Crystal record: Hf2Ni2AlSb (I-42d)

The starting structure is a calculated one from the Open Quantum Materials Database.

How was it computed?
Structure relaxed by HSE06 in our DFT code. Also run on that structure: mBJ (VASP). Relaxed separately: r2SCAN (our DFT code) and the machine-learned potential PET-OMat-S.

Computing times, on virtual CPUs of a shared AMD EPYC server
Method | k-points | One run
HSE06 (our DFT code) | 3×3×3 | 98 s on 2 CPUs
r2SCAN (our DFT code) | 6×6×6 | 2.4 min on 1 CPU
mBJ (VASP) | 6×6×6 | not given
TASK (VASP) | 6×6×6 | not given
DSH (VASP) | 4×4×4 | not given
PET-OMat-S | n/a | under 1 s on 1 CPU
PBEsol+DMFT (w2dynamics) | 6×6×6 | not given
One run is the wall time to compute the 12-atom cell from scratch, at fixed geometry with those k-points, plus any analysis of its bands, orbitals and charges, which differs between methods. One run of DSH (VASP) leaves out the run for its permittivity. Semilocal runs correct the energies, forces and stresses of HSE06 (our DFT code) for a coarse k-mesh, and a single run's time leaves them out. DMFT's k-points and times are for primitive cells, which can have fewer atoms, and one run covers its bands and all the iterations of its loop.

The properties listed below are for a state with no moment on Ni. Spin-orbit coupling is left out of the properties listed below, though the crystal holds Sb. The HSE06 k-mesh is coarse, which can put its gap about 0.05 eV off.

What does the calculation predict?
Property | HSE06 | r2SCAN | PET-OMat-S | mBJ
Band gap (eV) | 0.66 | 0.64 | n/a | 0.48
Formation energy (eV/atom) | −0.744 | −0.705 | −0.644 | n/a
Volume per atom (Å³) | 17.83 | 17.86 | 18.07 | n/a
Bulk modulus (GPa) | 139 | 139 | 127 | n/a
Harmonic-mean electron mass (m_e) | n/a | 0.566 | n/a | n/a
Shear modulus (GPa) | 88 | 88 | 79 | n/a
Debye temperature from elasticity (K) | 381 | 380 | 363 | n/a

Dynamical mean-field theory (PBEsol+DMFT in w2dynamics; U = 8.5 eV and J = 0.93 eV on Ni d; a static U of 2 eV on Sb p) describes the paramagnet at 600 K. Such results depend on U and J, and a gap is typically 0.6 eV off. The paramagnet is an insulator, whose states are 19% Ni d just below the gap and 28% just above. It has a gap of about 0.5 eV and no large unscreened d moment.

What is known of its stability?
At 0 K, PBEsol in our DFT code finds no imaginary vibration at the zone centre.

Where are the atoms?
The crystal is tetragonal (I-42d). Its primitive cell in POSCAR format:
Hf2Ni2AlSb
1.0
-2.99 2.99 5.9827
2.99 -2.99 5.9827
2.99 2.99 -5.9827
Al Ni Sb Hf
2 4 2 4
Direct
0.75 0.25 0.5
0 0 0
0.627 0.625 0.502
0.375 0.877 0.002
0.123 0.125 0.498
0.875 0.373 0.998
0.25 0.75 0.5
0.5 0.5 0
0.9935 0.4935 0.5
0.5065 0.0065 0.5
0.7565 0.7565 0
0.2435 0.2435 0